Relaxed structures: AlCu

In AlCu, one Al atom in 15 (next to 5 Al and 6 Cu) was replaced by Si, Fe or In. All runs used one cell of 30 atoms, in which the atoms and the lattice relaxed.

Si substituting for Al (next to 5 Al and 6 Cu) in AlCu (C2/m), 1 in 15, relaxed in PBE:
30
Lattice="3.9713 0 -5.6633 -6.0541 -6.1504 -0.0035 -6.0541 6.1504 -0.0035" pbc="T T T"
Cu -2.109 2.05 -5.651
Al -4.557 -2.069 -4.828
Al 1.497 0.019 -4.824
Si -4.596 2.05 -4.785
Al -1.596 -4.1 -4.318
Al -1.529 -0.012 -4.305
Al -1.529 4.112 -4.305
Cu -0.044 -2.081 -4.115
Cu -6.098 0.031 -4.118
Cu -0.063 2.05 -4.108
Cu -2.581 2.05 -3.171
Cu -2.541 -2.062 -3.129
Cu -8.595 0.012 -3.133
Al -4.07 -4.1 -2.823
Al -4.062 0.001 -2.846
Al -4.062 4.099 -2.846
Cu -5.581 -2.045 -2.536
Cu 0.473 -0.005 -2.532
Cu -5.608 2.05 -2.527
Cu -8.078 -2.053 -1.574
Cu -2.024 0.003 -1.57
Cu -8.105 2.05 -1.486
Al -6.582 -4.1 -1.383
Al -6.564 -0.005 -1.374
Al -6.564 4.105 -1.374
Al -3.581 2.05 -0.857
Al -3.57 -2.047 -0.842
Al -9.624 -0.003 -0.845
Cu -6.046 -2.052 -0.009
Cu -12.1 0.002 -0.013

Fe substituting for Al (next to 5 Al and 6 Cu) in AlCu (C2/m), 1 in 15, spin-polarized, relaxed in PBE:
30
Lattice="3.9473 0 -5.65 -6.0357 -6.156 -0.0163 -6.0357 6.156 -0.0163" pbc="T T T"
Cu -2.12 2.052 -5.654
Al -4.584 -2.06 -4.847
Al 1.452 0.008 -4.831
Fe -4.61 2.052 -4.812
Al -1.465 -4.104 -4.325
Al -1.561 0.012 -4.323
Al -1.561 4.092 -4.323
Cu -0.05 2.052 -4.097
Cu -0.134 -2.002 -4.033
Cu -6.17 -0.05 -4.049
Cu -8.635 -0.024 -3.165
Cu -2.599 -2.028 -3.149
Cu -2.449 2.052 -3.112
Al -4.049 0.106 -2.989
Al -4.049 3.998 -2.989
Al -4.043 -4.104 -2.869
Cu -5.526 -2.041 -2.512
Cu 0.51 -0.011 -2.496
Cu -5.606 2.052 -2.511
Cu -8.087 -2.034 -1.596
Cu -2.051 -0.018 -1.58
Cu -8.039 2.052 -1.628
Al -6.553 -4.104 -1.375
Al -6.577 -0.001 -1.349
Al -6.577 4.105 -1.349
Al -3.591 2.052 -0.865
Al -3.5 -2.183 -0.767
Al -9.536 0.131 -0.784
Cu -6.037 -6.151 -0.018
Cu -6.037 -2.057 -0.018

In substituting for Al (next to 5 Al and 6 Cu) in AlCu (C2/m), 1 in 15, relaxed in PBE:
30
Lattice="4.0041 0 -5.7234 -6.0906 -6.1775 0.0058 -6.0906 6.1775 0.0058" pbc="T T T"
Cu -2.096 -2.055 -5.71
Cu 3.994 -0.005 -5.715
Al 1.514 0.012 -4.851
In -4.577 2.059 -4.926
Al -4.577 -2.071 -4.845
Al -1.569 0.011 -4.351
Al -1.569 4.108 -4.351
Al -1.607 -4.118 -4.343
Cu -0.026 2.059 -4.153
Cu -0.082 -2.014 -4.126
Cu -6.172 -0.045 -4.12
Cu -2.555 -2.043 -3.165
Cu -8.646 -0.016 -3.16
Cu -2.464 2.059 -3.125
Al -4.105 -4.118 -2.824
Al -4.093 -0.002 -2.841
Al -4.093 4.121 -2.841
Cu -5.644 -2.069 -2.54
Cu 0.446 0.01 -2.546
Cu -5.635 2.059 -2.511
Cu -8.07 2.059 -1.711
Cu -8.132 -2.057 -1.552
Cu -2.042 -0.002 -1.558
Al -6.606 -0.009 -1.369
Al -6.606 4.127 -1.369
Al -6.609 -4.118 -1.336
Al -3.635 -1.978 -0.865
Al -9.726 -0.081 -0.86
Al -3.572 2.059 -0.856
Cu -6.01 2.059 -0.022
